TiAsCl (P-6m2)

TiAsCl was modelled from MoAsCl (P-6m2; itself made from MoS2 by substitution) by replacing Mo by Ti.

PBE+D3(BJ): plane-wave DFT (GPAW), gave the structure

Computing times, on virtual CPUs of a shared server
Method | k-points | One run
PBE+D3(BJ) (GPAW) | 15×15×3 | 2.4 min on 6 CPUs
One run is the wall time to compute the 6-atom cell from scratch, at fixed geometry with those k-points, plus any analysis of its bands, orbitals and charges, which differs between methods.

A machine-learned potential finds that this structure, once disturbed, distorts and gains at least 40 meV per atom. The density of states is a broadened average over interpolated bands, and can be 20% or more from the value at the Fermi level itself. The spins were started parallel, and another order may lie lower.

Hexagonal, P-6m2 (No. 187), with a = 3.093 Å, c = 13.536 Å
Cl 2i (2/3, 1/3, 0.3801)
As 2h (1/3, 2/3, 0.1483)
Ti 1e (2/3, 1/3, 0), 1d (1/3, 2/3, 1/2)

Method | Formation energy (eV/atom) | Spin moment per atom (μB) | Volume per atom (Å³) | Density of states at E_F (states/eV per atom)
PBE+D3(BJ) | −0.890 | 0.08 | 18.70 | 0.56

It has no band gap in PBE+D3(BJ), and the states at the Fermi level are mainly Ti d and As p.